Relaxed structures: Cs3Sb2Cl9

In Cs3Sb2Cl9, one Cl atom in 18 (5-fold site) was replaced by S, Se or Te. All runs used one cell of 28 atoms, in which the atoms and the lattice relaxed.

Cs3Sb2Cl9 (P321), relaxed in r2SCAN (VASP):
{"group": "P321", "cell": {"a": 7.639, "c": 9.33}, "sites": [["Cl", "3e", 0, 0.5, 0], ["Cl", "6g", 0.1753, 0.8246, 0.665], ["Cs", "1a", 0, 0, 0], ["Cs", "2d", "1/3", "2/3", 0.3314], ["Sb", "2d", "1/3", "2/3", 0.8137]]}

Cs3Sb2Cl9 (started in P321), relaxed in PBEsol+D3 (SIESTA):
{"group": "P-3m1", "cell": {"a": 7.335, "c": 9.096}, "sites": [["Cl", "3e", 0, 0.5, 0], ["Cl", "6i", 0.1649, 0.3298, 0.6579], ["Cs", "1a", 0, 0, 0], ["Cs", "2d", "1/3", "2/3", 0.3334], ["Sb", "2d", "1/3", "2/3", 0.8077]]}

S substituting for Cl (5-fold site) in Cs3Sb2Cl9 (P321), 1 in 18, relaxed in PBEsol (VASP):
28
Lattice="7.5258 -0.0242 0.0063 -3.7839 6.5055 -0.0063 0.0155 -0.009 18.2606" pbc="T T T"
Cs 0 0 0
Cl 3.761 -0.012 0.003
S 1.871 3.241 0
Cl -1.891 3.251 -0.003
Sb 3.61 2.236 1.537
Cl 1.946 1.134 3.016
Cl 5.445 1.176 2.965
Cl 3.733 4.228 3.016
Cs -0.009 4.326 3.008
Cs 3.777 2.141 6.011
Cl 0.004 2.232 6.025
Cl -1.82 5.363 6.031
Cl 1.803 5.378 6.026
Sb 0 4.322 7.413
Cs 0.008 -0.003 9.13
Cl 3.755 -0.017 9.134
Cl -1.876 3.235 9.126
Cl 1.886 3.249 9.13
Sb 3.759 2.152 10.848
Cl 1.947 1.111 12.236
Cl 5.57 1.097 12.229
Cl 3.771 4.242 12.235
Cs -0.019 4.332 12.25
Cl 0.025 2.243 15.245
Cl 1.811 5.338 15.244
Cs 3.766 2.146 15.253
Cl -1.689 5.295 15.296
Sb 0.147 4.235 16.724

S substituting for Cl (5-fold site) in Cs3Sb2Cl9 (P321), 1 in 18, relaxed in PBEsol+D3 (SIESTA):
28
Lattice="7.3431 -0.0195 -0.0012 -3.6885 6.3495 0.0012 -0.0029 0.0017 17.9873" pbc="T T T"
Cs 0.001 0.001 0
Cl 3.672 -0.01 -0.001
Cl -1.845 3.175 0.001
S 1.827 3.165 0
Sb 3.529 2.182 1.589
Cl 5.4 1.103 3.004
Cs -0.024 4.234 2.966
Cl 1.825 1.058 3.061
Cl 3.65 4.22 3.061
Cl -0.021 2.093 5.88
Cl -1.873 5.303 5.904
Cl 1.833 5.301 5.88
Cs 3.667 2.101 5.955
Sb -0.011 4.227 7.248
Cl 3.67 -0.009 8.993
Cl -1.846 3.176 8.994
Cl 1.826 3.167 8.994
Cs 3.651 6.328 8.994
Sb 3.663 2.105 10.74
Cs -0.017 4.228 12.033
Cl 1.82 1.03 12.107
Cl 5.526 1.031 12.083
Cl 3.671 4.24 12.107
Cl 0.001 2.111 14.926
Cl 1.827 5.273 14.926
Cs 3.676 2.098 15.022
Cl -1.747 5.23 14.983
Sb 0.123 4.149 16.398

Se substituting for Cl (5-fold site) in Cs3Sb2Cl9 (P321), 1 in 18, relaxed in PBEsol (VASP):
28
Lattice="7.5878 -0.0503 0.0356 -3.8375 6.546 -0.0356 0.0868 -0.0501 18.314" pbc="T T T"
Cs 0 0.001 0
Se 1.876 3.25 0
Cl 5.67 3.219 0.018
Cl -0.047 6.52 -0.018
Sb 3.704 2.19 1.602
Cl 5.558 1.119 2.974
Cs 0.002 4.329 3.04
Cl 2.06 1.078 3.095
Cl 3.847 4.17 3.096
Cs 3.85 2.106 6.07
Cl 0.041 2.228 6.05
Cl -1.797 5.35 6.066
Cl 1.826 5.383 6.054
Sb 0.028 4.316 7.442
Cl -0.034 6.494 9.142
Cs 0.045 -0.022 9.157
Cl 1.933 3.248 9.157
Cl 5.728 3.168 9.172
Sb 3.81 2.132 10.872
Cl 5.619 1.068 12.248
Cs -0.014 4.338 12.244
Cl 1.996 1.099 12.264
Cl 3.836 4.222 12.26
Cl -0.01 2.273 15.219
Cl 1.775 5.366 15.218
Cs 3.835 2.116 15.273
Cl -1.723 5.323 15.34
Sb 0.131 4.253 16.712

Se substituting for Cl (5-fold site) in Cs3Sb2Cl9 (P321), 1 in 18, relaxed in PBEsol+D3 (SIESTA):
28
Lattice="7.3847 -0.038 0.0269 -3.7253 6.3763 -0.0269 0.0649 -0.0374 18.0512" pbc="T T T"
Cs 0 -0.001 0
Cl 3.693 -0.02 0.013
Cl -1.863 3.188 -0.013
Se 1.829 3.168 0
Sb 3.613 2.139 1.657
Cl 5.492 1.055 3.038
Cs -0.009 4.231 3.001
Cl 1.913 1.011 3.132
Cl 3.737 4.175 3.132
Cl 0.008 2.08 5.909
Cl -1.846 5.293 5.941
Cl 1.865 5.288 5.909
Cs 3.729 2.074 6.007
Sb 0.02 4.214 7.277
Cs 0.034 -0.015 9.026
Cl 3.725 -0.037 9.039
Cl 1.861 3.149 9.026
Cl -1.829 3.17 9.013
Sb 3.704 2.087 10.774
Cs -0.003 4.229 12.044
Cl 1.862 1.009 12.142
Cl 5.572 1.01 12.11
Cl 3.712 4.222 12.142
Cl -0.016 2.125 14.92
Cl 1.812 5.286 14.92
Cl -1.767 5.247 15.013
Cs 3.734 2.07 15.05
Sb 0.111 4.161 16.394

Te substituting for Cl (5-fold site) in Cs3Sb2Cl9 (P321), 1 in 18, relaxed in PBEsol (VASP):
28
Lattice="7.7 -0.0668 0.0872 -3.9079 6.6349 -0.0872 0.2173 -0.1255 18.4494" pbc="T T T"
Cs 0.167 0.289 0
Te 2.091 3.622 0
Cl -1.8 3.428 0.095
Sb 3.917 2.213 1.695
Cl 5.727 1.006 2.995
Cl 2.219 1.036 3.081
Cs 0.025 4.425 3.151
Cl 4.061 4.069 3.34
Cl 0.138 2.244 6.031
Cs 3.92 1.986 6.172
Cl -1.779 5.319 6.164
Cl 1.83 5.436 6.215
Sb 0.038 4.249 7.524
Cl 5.817 2.904 9.13
Cl 1.964 3.15 9.225
Cs 3.847 6.412 9.225
Cl -0.177 6.364 9.32
Sb 3.878 2.032 10.925
Cl 4.011 4.177 12.235
Cl 5.713 0.994 12.286
Cs -0.023 4.262 12.278
Cl 2.092 1.116 12.419
Cl 1.711 5.426 15.109
Cs 4.037 2.109 15.299
Cl 0.005 2.314 15.368
Cl -1.775 5.337 15.454
Sb 0.176 4.373 16.754
Cl 4.086 0.03 18.355

Te substituting for Cl (5-fold site) in Cs3Sb2Cl9 (P321), 1 in 18, relaxed in r2SCAN (VASP):
28
Lattice="7.7849 -0.0663 0.0668 -3.9499 6.7088 -0.0668 0.1688 -0.0975 18.645" pbc="T T T"
Cs 0.065 0.113 0
Cl -1.913 3.379 0.012
Te 1.996 3.458 0
Sb 3.921 2.194 1.71
Cl 5.776 1.054 3.009
Cl 2.265 1.061 3.176
Cs -0.013 4.452 3.158
Cl 4.086 4.12 3.273
Cl 0.048 2.298 6.176
Cl -1.771 5.434 6.234
Cl 1.854 5.442 6.214
Cs 3.982 2.085 6.272
Sb 0.049 4.367 7.592
Cl 1.979 3.232 9.322
Cl 5.878 3.183 9.324
Cl -0.013 6.585 9.321
Cs 3.903 6.565 9.322
Sb 3.927 2.128 11.053
Cl 5.761 1.086 12.411
Cl 3.955 4.229 12.431
Cs -0.016 4.393 12.373
Cl 2.136 1.093 12.469
Cl 1.693 5.501 15.372
Cs 4.031 2.118 15.487
Cl -0.045 2.394 15.469
Cl -1.806 5.431 15.636
Sb 0.109 4.395 16.935
Cl 4.051 -0.065 18.633

Te substituting for Cl (5-fold site) in Cs3Sb2Cl9 (P321), 1 in 18, relaxed in PBEsol+D3 (SIESTA):
28
Lattice="7.407 -0.0319 0.0641 -3.7311 6.3987 -0.0641 0.1556 -0.0899 18.2649" pbc="T T T"
Cs 0.041 0.07 0
Cl -1.844 3.207 -0.008
Te 1.898 3.287 0
Sb 3.759 2.069 1.799
Cs 0.028 4.225 3.117
Cl 2.002 0.968 3.229
Cl 5.64 0.963 3.163
Cl 3.847 4.114 3.268
Cl 0.069 2.057 6.014
Cl -1.792 5.274 6.04
Cl 1.923 5.264 6.017
Cs 3.79 2.04 6.134
Sb 0.072 4.193 7.381
Cl 1.909 3.127 9.132
Cl 0.049 6.329 9.104
Cs 3.749 6.314 9.132
Cl 5.613 3.117 9.161
Sb 3.75 2.069 10.884
Cs 0.027 4.212 12.131
Cl 5.619 0.996 12.225
Cl 3.753 4.207 12.248
Cl 1.902 0.998 12.251
Cl -0.007 2.127 15.036
Cl 1.795 5.299 14.997
Cs 3.8 2.047 15.148
Cl -1.83 5.276 15.102
Sb 0.068 4.2 16.466
Cl 3.855 -0.083 18.272
